Relaxed structures: Ta5S8

Biaxial strain was applied to Ta5S8 in the (100) plane. Positive strain is tensile. The atoms and the rest of the lattice relaxed, so that the only stress is the imposed one.

Ta5S8 (C2/m), relaxed in r2SCAN+D3(BJ) (VASP):
{"group": "C2/m", "cell": {"a": 25.412, "b": 3.253, "c": 5.745, "beta": 102.09}, "sites": [["S", "4i", 0.0631, 0.5, 0.2455], ["S", "4i", 0.0636, 0, 0.7392], ["S", "4i", 0.1911, 0.5, 0.3599], ["S", "4i", 0.192, 0, 0.8595], ["Ta", "2a", 0, 0, 0], ["Ta", "4i", 0.1286, 0.5, 0.6379], ["Ta", "4i", 0.1296, 0, 0.1302]]}

Ta5S8 (C2/m), relaxed in rev-vdW-DF2 (VASP):
{"group": "C2/m", "cell": {"a": 25.458, "b": 3.253, "c": 5.75, "beta": 102.08}, "sites": [["S", "4i", 0.0634, 0.5, 0.2461], ["S", "4i", 0.0636, 0, 0.7378], ["S", "4i", 0.1921, 0.5, 0.3601], ["S", "4i", 0.1931, 0, 0.8602], ["Ta", "2a", 0, 0, 0], ["Ta", "4i", 0.1291, 0.5, 0.6382], ["Ta", "4i", 0.1299, 0, 0.1296]]}

Ta5S8 (C2/m), +0.8% biaxial strain in the (100) plane, relaxed in r2SCAN+D3(BJ) (VASP):
{"group": "C2/m", "cell": {"a": 25.312, "b": 3.278, "c": 5.791, "beta": 102.24}, "sites": [["S", "4i", 0.0632, 0.5, 0.2447], ["S", "4i", 0.0635, 0, 0.7394], ["S", "4i", 0.1909, 0.5, 0.3598], ["S", "4i", 0.1918, 0, 0.8589], ["Ta", "2a", 0, 0, 0], ["Ta", "4i", 0.1284, 0.5, 0.6378], ["Ta", "4i", 0.1296, 0, 0.1298]]}

Ta5S8 (C2/m), +0.8% biaxial strain in the (100) plane, relaxed in rev-vdW-DF2 (VASP):
{"group": "C2/m", "cell": {"a": 25.345, "b": 3.279, "c": 5.796, "beta": 102.26}, "sites": [["S", "4i", 0.0635, 0.5, 0.2452], ["S", "4i", 0.0636, 0, 0.7379], ["S", "4i", 0.1919, 0.5, 0.36], ["S", "4i", 0.1929, 0, 0.8597], ["Ta", "2a", 0, 0, 0], ["Ta", "4i", 0.129, 0.5, 0.6381], ["Ta", "4i", 0.1299, 0, 0.1291]]}

Ta5S8 (C2/m), +1.6% biaxial strain in the (100) plane, relaxed in r2SCAN+D3(BJ) (VASP):
{"group": "C2/m", "cell": {"a": 25.211, "b": 3.304, "c": 5.837, "beta": 102.42}, "sites": [["S", "4i", 0.0632, 0.5, 0.2438], ["S", "4i", 0.0635, 0, 0.7396], ["S", "4i", 0.1907, 0.5, 0.3598], ["S", "4i", 0.1916, 0, 0.8584], ["Ta", "2a", 0, 0, 0], ["Ta", "4i", 0.1282, 0.5, 0.6377], ["Ta", "4i", 0.1295, 0, 0.1294]]}

Ta5S8 (C2/m), +1.6% biaxial strain in the (100) plane, relaxed in rev-vdW-DF2 (VASP):
{"group": "C2/m", "cell": {"a": 25.237, "b": 3.305, "c": 5.842, "beta": 102.44}, "sites": [["S", "4i", 0.0635, 0, 0.7381], ["S", "4i", 0.0635, 0.5, 0.2444], ["S", "4i", 0.1917, 0.5, 0.3601], ["S", "4i", 0.1927, 0, 0.8592], ["Ta", "2a", 0, 0, 0], ["Ta", "4i", 0.1288, 0.5, 0.638], ["Ta", "4i", 0.1299, 0, 0.1288]]}

Ta5S8 (C2/m), +2.4% biaxial strain in the (100) plane, relaxed in r2SCAN+D3(BJ) (VASP):
{"group": "C2/m", "cell": {"a": 25.116, "b": 3.33, "c": 5.882, "beta": 102.59}, "sites": [["S", "4i", 0.0632, 0.5, 0.2431], ["S", "4i", 0.0634, 0, 0.7399], ["S", "4i", 0.1905, 0.5, 0.3598], ["S", "4i", 0.1914, 0, 0.8579], ["Ta", "2a", 0, 0, 0], ["Ta", "4i", 0.128, 0.5, 0.6376], ["Ta", "4i", 0.1294, 0, 0.1291]]}

Ta5S8 (C2/m), +2.4% biaxial strain in the (100) plane, relaxed in rev-vdW-DF2 (VASP):
{"group": "C2/m", "cell": {"a": 25.13, "b": 3.331, "c": 5.888, "beta": 102.61}, "sites": [["S", "4i", 0.0634, 0, 0.7385], ["S", "4i", 0.0636, 0.5, 0.2437], ["S", "4i", 0.1915, 0.5, 0.3601], ["S", "4i", 0.1926, 0, 0.8588], ["Ta", "2a", 0, 0, 0], ["Ta", "4i", 0.1286, 0.5, 0.6381], ["Ta", "4i", 0.1298, 0, 0.1285]]}

Ta5S8 (C2/m), +2.4% biaxial strain in the (100) plane, other dimensions held, relaxed in r2SCAN+D3(BJ) (VASP):
{"group": "C2/m", "cell": {"a": 25.444, "b": 3.33, "c": 5.883, "beta": 102.36}, "sites": [["S", "4i", 0.0626, 0.5, 0.2426], ["S", "4i", 0.063, 0, 0.7403], ["S", "4i", 0.1885, 0.5, 0.3578], ["S", "4i", 0.1894, 0, 0.856], ["Ta", "2a", 0, 0, 0], ["Ta", "4i", 0.1268, 0.5, 0.6365], ["Ta", "4i", 0.1282, 0, 0.1282]]}

Ta5S8 (C2/m), +2.4% biaxial strain in the (100) plane, other dimensions held, relaxed in rev-vdW-DF2 (VASP):
{"group": "C2/m", "cell": {"a": 25.485, "b": 3.331, "c": 5.888, "beta": 102.36}, "sites": [["S", "4i", 0.0629, 0.5, 0.2429], ["S", "4i", 0.063, 0, 0.7384], ["S", "4i", 0.1894, 0.5, 0.3576], ["S", "4i", 0.1904, 0, 0.8565], ["Ta", "2a", 0, 0, 0], ["Ta", "4i", 0.1272, 0.5, 0.6365], ["Ta", "4i", 0.1284, 0, 0.1271]]}
